Relaxed structures: RuPtGa2

One point defect at a time was put into RuPtGa2: Ru-on-Ga antisite; Ga-on-Ru antisite. The perfect cell has 32 atoms. Its lattice was held, and the atoms relaxed.

A neutral Ru-on-Ga antisite in RuPtGa2 (P4/mmm), 32-atom cell, relaxed in r2SCAN (VASP):
{"group": "Immm", "cell": {"a": 8.396, "b": 8.396, "c": 12.734}, "sites": [["Ga", "2b", 0, 0.5, 0.5], ["Ga", "2c", 0, 0, 0.5], ["Ga", "2d", 0, 0.5, 0], ["Ga", "4i", 0, 0, 0.25], ["Ga", "4j", 0, 0.5, 0.2489], ["Ga", "8k", 0.25, 0.25, 0.25], ["Ga", "8n", 0.2391, 0.2442, 0], ["Pt", "8l", 0, 0.2507, 0.3776], ["Pt", "8l", 0, 0.2511, 0.1309], ["Ru", "2a", 0, 0, 0], ["Ru", "8m", 0.2472, 0.5, 0.3717], ["Ru", "8m", 0.2488, 0, 0.3766]]}

A neutral Ru-on-Ga antisite in RuPtGa2 (P4/mmm), 32-atom cell, relaxed in PBEsol (GPAW):
{"group": "Immm", "cell": {"a": 8.383, "b": 8.383, "c": 12.699}, "sites": [["Ga", "2b", 0, 0.5, 0.5], ["Ga", "2c", 0, 0, 0.5], ["Ga", "2d", 0, 0.5, 0], ["Ga", "4i", 0, 0, 0.2502], ["Ga", "4j", 0, 0.5, 0.2487], ["Ga", "8k", 0.25, 0.25, 0.25], ["Ga", "8n", 0.2398, 0.2443, 0], ["Pt", "8l", 0, 0.2503, 0.1303], ["Pt", "8l", 0, 0.2511, 0.3774], ["Ru", "2a", 0, 0, 0], ["Ru", "8m", 0.2478, 0.5, 0.372], ["Ru", "8m", 0.2489, 0, 0.3765]]}

A neutral Ga-on-Ru antisite in RuPtGa2 (P4/mmm), 32-atom cell, relaxed in r2SCAN (VASP):
{"group": "I4/mmm", "cell": {"a": 8.396, "c": 12.734}, "sites": [["Ga", "2a", 0, 0, 0], ["Ga", "16n", 0, 0.2488, 0.3772], ["Ga", "16n", 0, 0.2552, 0.1298], ["Pt", "8f", 0.25, 0.25, 0.25], ["Pt", "8h", 0.2441, 0.2441, 0], ["Ru", "2b", 0, 0, 0.5], ["Ru", "4c", 0, 0.5, 0], ["Ru", "4d", 0, 0.5, 0.25], ["Ru", "4e", 0, 0, 0.2545]]}

A neutral Ga-on-Ru antisite in RuPtGa2 (P4/mmm), 32-atom cell, relaxed in PBEsol (GPAW):
{"group": "I4/mmm", "cell": {"a": 8.383, "c": 12.699}, "sites": [["Ga", "2a", 0, 0, 0], ["Ga", "16n", 0, 0.2487, 0.377], ["Ga", "16n", 0, 0.2557, 0.1297], ["Pt", "8f", 0.25, 0.25, 0.25], ["Pt", "8h", 0.2451, 0.2451, 0], ["Ru", "2b", 0, 0, 0.5], ["Ru", "4c", 0, 0.5, 0], ["Ru", "4d", 0, 0.5, 0.25], ["Ru", "4e", 0, 0, 0.2538]]}
